Computed properties of HfV2In4 (I4/mmm)

HfV2In4 was modelled from HfV2Ga4 (I4/mmm) by replacing Ga by In.

Method
The geometry is from r2SCAN (our DFT code, 500 eV cutoff) under symmetry constraints. Values from the hybrid HSE06 (our DFT code), PBEsol (our DFT code) and the hybrid HSE03+SOC (our DFT code) follow a separate relaxation.

Computing times, on virtual CPUs of a shared AMD EPYC server
Method | k-points | One run
r2SCAN (our DFT code) | 9×9×9 | 73 s on 1 CPU
r2SCAN (VASP) | 9×9×9 | not given
PBEsol (our DFT code) | 9×9×9 | 44 s on 1 CPU
rSCAN (VASP) | 9×9×9 | not given
MS-PBEl (VASP) | 9×9×9 | not given
HSE06 (our DFT code) | 7×7×7 | 38 s on 8 CPUs
HSE03+SOC (our DFT code) | 7×7×7 | 3.5 min on 16 CPUs
One run is the wall time to compute the 7-atom cell from scratch, at fixed geometry with those k-points, plus any analysis of its bands, orbitals and charges, which differs between methods.

HSE06 tends to make a metal's bands too wide and its moments too large, so a GGA is often nearer to measurement. HSE03+SOC tends to make a metal's bands too wide and its moments too large, so a GGA is often nearer to measurement. HSE03 is the screened hybrid HSE with about the range that was first printed for it, which is shorter than HSE06's. The density of states is a broadened average over interpolated bands, and can be 20% or more from the value at the Fermi level itself.

Structure
The crystal is tetragonal, I4/mmm (No. 139), with a = 6.982 Å, c = 5.524 Å. Its sites are V 4d (0, 1/2, 1/4); In 8h (0.297, 0.297, 0); Hf 2a (0, 0, 0).

Properties
Property | r2SCAN | HSE06 | PBEsol | HSE03+SOC
Formation energy (eV/atom) | 0.062 | 0.082 | 0.090 | n/a
Volume per atom (Å³) | 19.24 | 19.14 | 18.82 | 19.29
Density of states at E_F (states/eV per atom) | 0.47 | 0.36 | 0.49 | 0.27
Highest phonon at Γ (cm⁻¹) | 263 | 268 | 265 | n/a

It has no band gap in r2SCAN, and the states at the Fermi level are mainly V d. It has none in HSE06 or HSE03+SOC either.

Stability
At 0 K, r2SCAN finds no imaginary vibration at the zone centre, though PBEsol finds it unstable against strain. In r2SCAN it is unstable against its elements.